Crystal record: CaMgV2O7 (C2)

CaMgV2O7 was derived from Ca2V2O7 (C2/m) by replacing 50% of the Ca by Cd in an ordered pattern, then replacing Cd by Mg.

Structure relaxed by HSE06 in our DFT code. Relaxed separately: r2SCAN (our DFT code), the machine-learned potential PET-OMAD-S and r2SCAN+D3(BJ)-ATM (our DFT code).

Computing times, on virtual CPUs of a shared AMD EPYC server
Method | k-points | One run
HSE06 (our DFT code) | 3×3×3 | 80 s on 1 CPU
r2SCAN (our DFT code) | 5×5×6 | 1.9 min on 1 CPU
r2SCAN+D3(BJ)-ATM (our DFT code) | 5×5×6 | 50 s on 1 CPU
r2SCANh (our DFT code) | 3×3×3 | 92 s on 1 CPU
HSE06+BSE (VASP) | 4×4×5 | not given
PET-OMAD-S | n/a | under 1 s on 1 CPU
One run is the wall time to compute the 11-atom cell from scratch, at fixed geometry with those k-points, plus any analysis of its bands, orbitals and charges, which differs between methods. Semilocal runs correct the energies, forces and stresses of HSE06 (our DFT code) and r2SCANh (our DFT code) for a coarse k-mesh, and a single run's time leaves them out. The time of a method with +BSE in its name includes its semilocal bands and screening, but not the run whose gap it borrows.

The HSE06 k-mesh is coarse, which can put its gap about 0.05 eV off.

The crystal is monoclinic, C2 (No. 5), with a = 7.019 Å, b = 8.787 Å, c = 4.841 Å, β = 102.3°. Its sites are O 2b (0, 0.941, 1/2), 4c (0.114, 0.505, 0.282), 4c (0.199, 0.160, 0.233), 4c (0.268, 0.854, 0.202); Mg 2a (0, 0.322, 0); Ca 2a (0, 0.708, 0); V 4c (0.278, 0.496, 0.589). Ca has 6 O at 2.29 to 2.63 Å; Mg has 6 O at 2.09 to 2.15 Å; V has 4 O at 1.67 to 1.77 Å.

Band gap (eV): HSE06 gives 4.83, r2SCAN gives 3.50, r2SCAN+D3(BJ)-ATM gives 3.51
Formation energy (eV/atom): HSE06 gives −2.754, r2SCAN gives −2.890, r2SCAN+D3(BJ)-ATM gives −2.901
Volume per atom (Å³): HSE06 gives 13.26, r2SCAN gives 13.19, PET-OMAD-S gives 13.16, r2SCAN+D3(BJ)-ATM gives 13.06
Bulk modulus (GPa): HSE06 gives 87, r2SCAN gives 87, PET-OMAD-S gives 83
Harmonic-mean electron mass (m_e): r2SCAN gives 2.731, r2SCAN+D3(BJ)-ATM gives 2.726
Shear modulus (GPa): HSE06 gives 26, r2SCAN gives 29, PET-OMAD-S gives 30

In HSE06 the gap is indirect. TASK in the program GPAW has no result, as it didn't converge within the allowed steps. Excitons were added by the Bethe-Salpeter equation (HSE06+BSE, in VASP), on PBEsol bands moved rigidly to the gap of HSE06. In tests, such excitons' binding energies lay up to 35% above those of published calculations. The ions are held still. In a polar crystal their screening weakens the real binding, at times severalfold if it is well under 1 eV. The equation's k-mesh and limited bands can put its refractive index 5% off, or 10% near the absorption edge. HSE06's gap is often 1 to 3 eV too narrow in a wide-gap crystal, and about 1 eV in a thin film, which puts the excitons too low by as much, and an index up to 15% too high. In HSE06+BSE, the lowest direct exciton's binding energy is 2.00 eV, the lowest bright exciton's energy is 3.49 eV and the mean refractive index at 589 nm is 2.03. The binding energy counts from the smallest direct gap, and that exciton is dark or weak.

At 0 K, PBEsol in our DFT code finds no imaginary vibration at the zone centre.